Relaxed structures: Sr2TiNbO6

Biaxial strain was applied to Sr2TiNbO6 in the (110) plane. Positive strain is tensile. Indices refer to the conventional cell of the ordered crystal (P4/mmm). On the cubic axes of the simpler crystal in which Nb and Ti aren't told apart, (110) is of the type {100}. The atoms and the rest of the lattice relaxed, so that the only stress is the imposed one.

Sr2TiNbO6 (P4/mmm), -1.6% biaxial strain in the (110) plane, relaxed in PBEsol (GPAW):
{"group": "Cmmm", "cell": {"a": 7.781, "b": 7.981, "c": 3.905}, "sites": [["Nb", "2a", 0, 0, 0], ["O", "2c", 0, 0.5, 0.5], ["O", "2d", 0, 0, 0.5], ["O", "4g", 0.2487, 0.5, 0], ["O", "4i", 0, 0.2505, 0], ["Sr", "4f", 0.25, 0.25, 0.5], ["Ti", "2b", 0, 0.5, 0]]}

Sr2TiNbO6 (P4/mmm), -0.8% biaxial strain in the (110) plane, relaxed in PBEsol (GPAW):
{"group": "Cmmm", "cell": {"a": 7.844, "b": 7.944, "c": 3.936}, "sites": [["Nb", "2a", 0, 0, 0], ["O", "2c", 0, 0.5, 0.5], ["O", "2d", 0, 0, 0.5], ["O", "4g", 0.249, 0.5, 0], ["O", "4i", 0, 0.2506, 0], ["Sr", "4f", 0.25, 0.25, 0.5], ["Ti", "2b", 0, 0.5, 0]]}

Sr2TiNbO6 (P4/mmm), +0.8% biaxial strain in the (110) plane, relaxed in PBEsol (GPAW):
{"group": "Cmmm", "cell": {"a": 7.875, "b": 7.971, "c": 4.0}, "sites": [["Nb", "2a", 0, 0, 0], ["O", "2c", 0, 0.5, 0.5], ["O", "2d", 0, 0, 0.5], ["O", "4g", 0.2492, 0.5, 0], ["O", "4i", 0, 0.2504, 0], ["Sr", "4f", 0.25, 0.25, 0.5], ["Ti", "2b", 0, 0.5, 0]]}

Sr2TiNbO6 (P4/mmm), +1.6% biaxial strain in the (110) plane, relaxed in PBEsol (GPAW):
{"group": "Cmmm", "cell": {"a": 7.843, "b": 8.034, "c": 4.031}, "sites": [["Nb", "2a", 0, 0, 0], ["O", "2c", 0, 0.5, 0.5], ["O", "2d", 0, 0, 0.5], ["O", "4g", 0.2491, 0.5, 0], ["O", "4i", 0, 0.25, 0], ["Sr", "4f", 0.25, 0.25, 0.5], ["Ti", "2b", 0, 0.5, 0]]}

Sr2TiNbO6 (P4/mmm), +1.6% biaxial strain in the (110) plane, other dimensions held, relaxed in PBEsol (GPAW):
{"group": "Cmmm", "cell": {"a": 7.908, "b": 8.034, "c": 4.031}, "sites": [["Nb", "2a", 0, 0, 0], ["O", "2c", 0, 0.5, 0.5], ["O", "2d", 0, 0, 0.5], ["O", "4g", 0.2494, 0.5, 0], ["O", "4i", 0, 0.25, 0], ["Sr", "4f", 0.25, 0.25, 0.5], ["Ti", "2b", 0, 0.5, 0]]}
